Relaxed structures: Y2PdIn8

In Y2PdIn8, one In atom in 24 (site 1 of 3) was replaced by Ga, Ag or Sn. All runs used one cell of 33 atoms, in which the atoms and the lattice relaxed.

Y2PdIn8 (P4/mmm), relaxed in r2SCAN:
{"group": "P4/mmm", "cell": {"a": 4.664, "c": 12.015}, "sites": [["In", "2e", 0, 0.5, 0.5], ["In", "2h", 0.5, 0.5, 0.3083], ["In", "4i", 0, 0.5, 0.1259], ["Pd", "1a", 0, 0, 0], ["Y", "2g", 0, 0, 0.3123]]}

Y2PdIn8 (P4/mmm), relaxed in PBEsol:
{"group": "P4/mmm", "cell": {"a": 4.62, "c": 11.899}, "sites": [["In", "2e", 0, 0.5, 0.5], ["In", "2h", 0.5, 0.5, 0.3098], ["In", "4i", 0, 0.5, 0.1267], ["Pd", "1a", 0, 0, 0], ["Y", "2g", 0, 0, 0.3121]]}

Y2PdIn8 (started in P4/mmm), relaxed in HSE06:
{"group": "Cmmm", "cell": {"a": 6.601, "b": 6.603, "c": 12.015}, "sites": [["In", "4f", 0.25, 0.25, 0.5], ["In", "4l", 0, 0.5, 0.3084], ["In", "8m", 0.25, 0.25, 0.1259], ["Pd", "2a", 0, 0, 0], ["Y", "4k", 0, 0, 0.3123]]}

Ga substituting for In (site 1 of 3) in Y2PdIn8 (P4/mmm), 1 in 24, relaxed in r2SCAN:
{"group": "P2/m", "cell": {"a": 6.583, "b": 11.964, "c": 10.39, "beta": 108.19}, "sites": [["Ga", "1e", 0.5, 0.5, 0], ["In", "1b", 0, 0.5, 0], ["In", "2i", 0, 0.1269, 0], ["In", "2j", 0.5, 0.1265, 0], ["In", "2l", 0.5, 0.308, 0.5], ["In", "2n", 0.1729, 0.5, 0.3358], ["In", "2n", 0.3293, 0.5, 0.6695], ["In", "4o", 0.1649, 0.3114, 0.8339], ["In", "4o", 0.1662, 0.1269, 0.3319], ["In", "4o", 0.3333, 0.1264, 0.6673], ["Pd", "1c", 0, 0, 0.5], ["Pd", "2m", 0.3333, 0, 0.1663], ["Y", "2k", 0, 0.312, 0.5], ["Y", "4o", 0.338, 0.3161, 0.1631]]}

Ga substituting for In (site 1 of 3) in Y2PdIn8 (P4/mmm), 1 in 24, relaxed in PBEsol:
{"group": "P2/m", "cell": {"a": 6.522, "b": 11.853, "c": 10.294, "beta": 108.22}, "sites": [["Ga", "1e", 0.5, 0.5, 0], ["In", "1b", 0, 0.5, 0], ["In", "2i", 0, 0.1277, 0], ["In", "2j", 0.5, 0.1273, 0], ["In", "2l", 0.5, 0.3095, 0.5], ["In", "2n", 0.1722, 0.5, 0.3356], ["In", "2n", 0.3301, 0.5, 0.6693], ["In", "4o", 0.1656, 0.313, 0.8341], ["In", "4o", 0.166, 0.1277, 0.3319], ["In", "4o", 0.3333, 0.1272, 0.6673], ["Pd", "1c", 0, 0, 0.5], ["Pd", "2m", 0.3333, 0, 0.1664], ["Y", "2k", 0, 0.3119, 0.5], ["Y", "4o", 0.3375, 0.3158, 0.1634]]}

Ga substituting for In (site 1 of 3) in Y2PdIn8 (P4/mmm), 1 in 24, relaxed in HSE06:
{"group": "P2/m", "cell": {"a": 6.588, "b": 11.966, "c": 10.402, "beta": 108.21}, "sites": [["Ga", "1e", 0.5, 0.5, 0], ["In", "1b", 0, 0.5, 0], ["In", "2i", 0, 0.1268, 0], ["In", "2j", 0.5, 0.1264, 0], ["In", "2l", 0.5, 0.308, 0.5], ["In", "2n", 0.1729, 0.5, 0.3358], ["In", "2n", 0.3296, 0.5, 0.6695], ["In", "4o", 0.1652, 0.3114, 0.834], ["In", "4o", 0.166, 0.1268, 0.3319], ["In", "4o", 0.3332, 0.1264, 0.6673], ["Pd", "1c", 0, 0, 0.5], ["Pd", "2m", 0.3334, 0, 0.1664], ["Y", "2k", 0, 0.312, 0.5], ["Y", "4o", 0.3377, 0.3159, 0.1633]]}

Ag substituting for In (site 1 of 3) in Y2PdIn8 (P4/mmm), 1 in 24, relaxed in r2SCAN:
{"group": "P2/m", "cell": {"a": 6.577, "b": 12.01, "c": 10.348, "beta": 108.21}, "sites": [["Ag", "1b", 0, 0.5, 0], ["In", "1e", 0.5, 0.5, 0], ["In", "2i", 0, 0.1266, 0], ["In", "2j", 0.5, 0.1265, 0], ["In", "2l", 0.5, 0.3084, 0.5], ["In", "2n", 0.1602, 0.5, 0.3236], ["In", "2n", 0.336, 0.5, 0.6623], ["In", "4o", 0.1621, 0.314, 0.8381], ["In", "4o", 0.1676, 0.1264, 0.3335], ["In", "4o", 0.3295, 0.1262, 0.6682], ["Pd", "1c", 0, 0, 0.5], ["Pd", "2m", 0.3341, 0, 0.1662], ["Y", "2k", 0, 0.3132, 0.5], ["Y", "4o", 0.3395, 0.3102, 0.1691]]}

Ag substituting for In (site 1 of 3) in Y2PdIn8 (P4/mmm), 1 in 24, relaxed in PBEsol:
{"group": "P2/m", "cell": {"a": 6.514, "b": 11.898, "c": 10.248, "beta": 108.19}, "sites": [["Ag", "1b", 0, 0.5, 0], ["In", "1e", 0.5, 0.5, 0], ["In", "2i", 0, 0.1272, 0], ["In", "2j", 0.5, 0.1274, 0], ["In", "2l", 0.5, 0.3097, 0.5], ["In", "2n", 0.1616, 0.5, 0.3242], ["In", "2n", 0.3351, 0.5, 0.6628], ["In", "4o", 0.1617, 0.3156, 0.8384], ["In", "4o", 0.1677, 0.1272, 0.3335], ["In", "4o", 0.3294, 0.1271, 0.6684], ["Pd", "1c", 0, 0, 0.5], ["Pd", "2m", 0.3342, 0, 0.1663], ["Y", "2k", 0, 0.313, 0.5], ["Y", "4o", 0.3394, 0.3103, 0.169]]}

Ag substituting for In (site 1 of 3) in Y2PdIn8 (P4/mmm), 1 in 24, relaxed in HSE06:
{"group": "P2/m", "cell": {"a": 6.581, "b": 12.017, "c": 10.359, "beta": 108.2}, "sites": [["Ag", "1b", 0, 0.5, 0], ["In", "1e", 0.5, 0.5, 0], ["In", "2i", 0, 0.1264, 0], ["In", "2j", 0.5, 0.1264, 0], ["In", "2l", 0.5, 0.3085, 0.5], ["In", "2n", 0.1606, 0.5, 0.324], ["In", "2n", 0.3361, 0.5, 0.6621], ["In", "4o", 0.1622, 0.3135, 0.8379], ["In", "4o", 0.1679, 0.1263, 0.3336], ["In", "4o", 0.3293, 0.1261, 0.6681], ["Pd", "1c", 0, 0, 0.5], ["Pd", "2m", 0.3342, 0, 0.1662], ["Y", "2k", 0, 0.313, 0.5], ["Y", "4o", 0.3398, 0.3097, 0.1693]]}

Sn substituting for In (site 1 of 3) in Y2PdIn8 (P4/mmm), 1 in 24, relaxed in r2SCAN:
{"group": "P2/m", "cell": {"a": 6.602, "b": 11.991, "c": 10.451, "beta": 108.31}, "sites": [["In", "1b", 0, 0.5, 0], ["In", "2i", 0, 0.126, 0], ["In", "2j", 0.5, 0.1259, 0], ["In", "2l", 0.5, 0.3075, 0.5], ["In", "2n", 0.1684, 0.5, 0.3334], ["In", "2n", 0.3308, 0.5, 0.6628], ["In", "4o", 0.1615, 0.3074, 0.8311], ["In", "4o", 0.1688, 0.1256, 0.3337], ["In", "4o", 0.333, 0.1258, 0.667], ["Pd", "1c", 0, 0, 0.5], ["Pd", "2m", 0.3338, 0, 0.1664], ["Sn", "1e", 0.5, 0.5, 0], ["Y", "2k", 0, 0.3112, 0.5], ["Y", "4o", 0.3365, 0.3136, 0.1647]]}

Sn substituting for In (site 1 of 3) in Y2PdIn8 (P4/mmm), 1 in 24, relaxed in PBEsol:
{"group": "P2/m", "cell": {"a": 6.541, "b": 11.874, "c": 10.355, "beta": 108.3}, "sites": [["In", "1b", 0, 0.5, 0], ["In", "2i", 0, 0.1269, 0], ["In", "2j", 0.5, 0.1268, 0], ["In", "2l", 0.5, 0.3092, 0.5], ["In", "2n", 0.1686, 0.5, 0.3335], ["In", "2n", 0.3308, 0.5, 0.6633], ["In", "4o", 0.1617, 0.3092, 0.8313], ["In", "4o", 0.1687, 0.1265, 0.3337], ["In", "4o", 0.333, 0.1266, 0.6671], ["Pd", "1c", 0, 0, 0.5], ["Pd", "2m", 0.3338, 0, 0.1664], ["Sn", "1e", 0.5, 0.5, 0], ["Y", "2k", 0, 0.3112, 0.5], ["Y", "4o", 0.3363, 0.3134, 0.1649]]}

Sn substituting for In (site 1 of 3) in Y2PdIn8 (P4/mmm), 1 in 24, relaxed in HSE06:
{"group": "P2/m", "cell": {"a": 6.608, "b": 11.991, "c": 10.459, "beta": 108.29}, "sites": [["In", "1b", 0, 0.5, 0], ["In", "2i", 0, 0.126, 0], ["In", "2j", 0.5, 0.1259, 0], ["In", "2l", 0.5, 0.3076, 0.5], ["In", "2n", 0.1688, 0.5, 0.3336], ["In", "2n", 0.3307, 0.5, 0.6629], ["In", "4o", 0.1615, 0.3078, 0.8311], ["In", "4o", 0.1687, 0.1256, 0.3336], ["In", "4o", 0.333, 0.1257, 0.6671], ["Pd", "1c", 0, 0, 0.5], ["Pd", "2m", 0.3339, 0, 0.1664], ["Sn", "1e", 0.5, 0.5, 0], ["Y", "2k", 0, 0.3111, 0.5], ["Y", "4o", 0.3366, 0.3137, 0.1644]]}
